Relaxed structures: Ge2SbSe3

In Ge2SbSe3, one Ge atom in 12 (3-fold site) was replaced by Al, As or In. All runs used one cell of 36 atoms, in which the atoms and the lattice relaxed.

Ge2SbSe3 (P-1), relaxed in rVV10:
{"group": "P-1", "cell": {"a": 3.804, "b": 8.22, "c": 10.507, "alpha": 92.43, "beta": 90.15, "gamma": 90.04}, "sites": [["Ge", "2i", 0.2493, 0.9972, 0.853], ["Ge", "2i", 0.2501, 0.6481, 0.5433], ["Sb", "2i", 0.2493, 0.7303, 0.2786], ["Se", "2i", 0.249, 0.1556, 0.4177], ["Se", "2i", 0.2497, 0.185, 0.0612], ["Se", "2i", 0.2517, 0.4834, 0.789]]}

Al substituting for Ge (3-fold site) in Ge2SbSe3 (P-1), 1 in 12, relaxed in rVV10:
36
Lattice="-8.1818 -3.7851 -0.1945 8.1859 -7.5775 0.1491 0.0844 3.8304 10.6138" pbc="T T T"
Se -1.484 -2.864 0.645
Se -1.388 -6.737 0.699
Se 6.755 -6.608 0.778
Al 0.17 -8.608 1.243
Ge 0.049 -0.97 1.535
Ge 0.059 -4.755 1.571
Se -4.315 -4.644 2.108
Se 3.919 -4.716 2.332
Se 3.991 -8.51 2.372
Sb -6.12 -2.696 2.867
Sb 2.164 -6.667 2.998
Sb 2.216 -2.803 3.028
Se -1.307 -6.572 4.353
Se -1.27 -2.798 4.387
Se -1.269 0.992 4.401
Ge -2.915 -4.669 4.706
Ge -2.872 -0.908 4.744
Ge 5.297 -4.704 4.942
Ge -5.284 -2.814 5.682
Ge 2.896 -6.589 5.786
Ge 2.906 -2.807 5.841
Se 1.286 -4.697 6.144
Se 1.287 -8.484 6.185
Se 1.307 -0.931 6.291
Sb -2.126 -4.7 7.502
Sb -2.139 -0.918 7.549
Sb 6.065 -4.711 7.726
Se -3.849 -2.819 8.279
Se -3.857 0.967 8.265
Se 4.323 -2.808 8.4
Ge 0.128 -6.621 8.995
Ge 0.105 -2.796 9.073
Ge 0.094 0.954 9.08
Se -6.557 -0.943 9.814
Se 1.705 -4.705 9.867
Se 1.626 -0.922 10.041

As substituting for Ge (3-fold site) in Ge2SbSe3 (P-1), 1 in 12, relaxed in rVV10:
36
Lattice="-8.319 -3.8149 -0.2672 8.3218 -7.6355 0.2655 0.2052 3.8191 10.311" pbc="T T T"
Se -1.502 -6.686 0.567
Se -1.494 -2.864 0.634
Se 6.819 -6.673 0.828
As -0.056 -8.587 1.434
Ge 0.033 -4.756 1.562
Ge 0.032 -0.966 1.56
Se -4.238 -4.776 1.971
Se 4.081 -4.772 2.234
Se 4.134 -8.583 2.285
Sb -5.951 -2.853 2.627
Sb 2.365 -6.687 2.91
Sb 2.341 -2.864 2.908
Se -1.212 -6.674 4.301
Se -1.202 -2.864 4.349
Se -1.207 0.961 4.291
Ge -2.826 -4.771 4.648
Ge -2.816 -0.947 4.65
Ge 5.495 -4.77 4.891
Ge -5.279 -2.86 5.413
Ge 3.062 -6.685 5.698
Ge 3.055 -2.861 5.688
Se 1.423 -8.584 5.981
Se 1.423 -0.959 5.996
Se 1.455 -4.775 6.1
Sb -2.167 -4.767 7.429
Sb -2.153 -0.957 7.447
Sb 6.172 -4.765 7.685
Se -3.911 -2.859 8.064
Se -3.887 0.964 8.098
Se 4.413 -2.867 8.329
Ge 0.21 -6.734 8.678
Ge 0.21 -2.806 8.681
Ge 0.186 0.955 8.761
Se -6.619 -0.958 9.426
Se 1.655 -4.77 9.748
Se 1.701 -0.945 9.696

In substituting for Ge (3-fold site) in Ge2SbSe3 (P-1), 1 in 12, relaxed in rVV10:
36
Lattice="-8.162 -3.8132 -0.199 8.1421 -7.585 0.2193 0.1281 3.7792 10.688" pbc="T T T"
Se -1.571 -6.55 0.574
Se -1.485 -2.851 0.642
Se 6.573 -6.735 0.772
Ge 0.006 -4.76 1.545
Ge 0.011 -0.935 1.516
In -0.035 -8.554 1.698
Se -4.247 -4.744 2.17
Se 3.938 -8.564 2.441
Se 3.926 -4.754 2.402
Sb -5.998 -2.83 2.943
Sb 2.18 -6.67 3.134
Sb 2.211 -2.845 3.073
Se -1.259 -6.682 4.4
Se -1.238 -2.871 4.4
Se -1.239 0.928 4.405
Ge -2.848 -4.758 4.782
Ge -2.836 -0.977 4.776
Ge 5.31 -4.762 5.057
Ge -5.202 -2.873 5.746
Ge 2.93 -6.636 5.934
Ge 2.927 -2.848 5.893
Se 1.312 -4.736 6.228
Se 1.335 -8.547 6.306
Se 1.352 -0.948 6.346
Sb -2.06 -4.775 7.589
Sb -2.064 -0.968 7.585
Sb 6.086 -4.759 7.844
Se -3.793 -2.868 8.301
Se -3.795 0.922 8.309
Se 4.336 -2.846 8.469
Ge 0.112 -6.652 9.17
Ge 0.125 -2.877 9.165
Ge 0.132 0.913 9.164
Se -6.509 -0.988 9.872
Se 1.671 -4.768 9.989
Se 1.657 -0.974 10.11
